Computed properties of La2TaNb3Ru4 (C222)

La2TaNb3Ru4 was modelled from LaTa2Ir2 (I4/mmm) by replacing 75% of the Ta by Nb in an ordered pattern, then replacing Ir by Ru.

The DFT code relaxed the cell in r2SCAN, with the DFT code's soft PAW datasets, plane waves to 500 eV, Gaussian smearing of 0.1 eV. A copy was also relaxed with the hybrid HSEsol+SOC, PBEsol and the machine-learned potential PET-OMat-S.

Computing times, on virtual CPUs of a shared AMD EPYC server
Method | k-points | One run
r2SCAN | 6×6×5 | 1.7 min on 1 CPU
PBEsol | 6×6×5 | 67 s on 1 CPU
r2SCAN (second run) | 6×6×5 | 64 s on 1 CPU
HSEsol+SOC | 6×6×5 | 5.3 min on 16 CPUs
PET-OMat-S | n/a | under 1 s on 1 CPU
One run is the wall time to compute the 10-atom cell from scratch, at fixed geometry with those k-points, plus any analysis of its bands, orbitals and charges, which differs between methods.

HSEsol+SOC tends to make a metal's bands too wide and its moments too large, so a GGA is often nearer to measurement. HSEsol is HSE06's screened hybrid on PBEsol in place of PBE. The density of states is a broadened average over interpolated bands, and can be 20% or more from the value at the Fermi level itself.

data_La2TaNb3Ru4
_symmetry_space_group_name_H-M 'C222'
_symmetry_Int_Tables_number 21
_cell_length_a 6.239
_cell_length_b 10.727
_cell_length_c 6.238
_cell_angle_alpha 90
_cell_angle_beta 90
_cell_angle_gamma 90
loop_
_atom_site_label
_atom_site_fract_x
_atom_site_fract_y
_atom_site_fract_z
La1 0.25 0.75 0.249
Nb1 0 0 0.5
Nb2 0 0.5 0
Nb3 0 0.5 0.5
Ta1 0 0 0
Ru1 0.2502 0.1243 0.25

Property | r2SCAN | HSEsol+SOC | PBEsol | PET-OMat-S
Formation energy (eV/atom) | −0.257 | n/a | −0.162 | −0.199
Volume per atom (Å³) | 20.87 | 20.16 | 20.30 | 21.19
Bulk modulus (GPa) | n/a | n/a | 148 | 127
Density of states at E_F (states/eV per atom) | 0.76 | 0.61 | 0.79 | n/a
Shear modulus (GPa) | n/a | n/a | 37 | 35
Debye temperature from elasticity (K) | n/a | n/a | 245 | 240
Highest phonon at Γ (cm⁻¹) | 254 | n/a | 258 | 251

It has no band gap in r2SCAN. It has none in HSEsol+SOC either.

At 0 K, r2SCAN finds no imaginary vibration at the zone centre.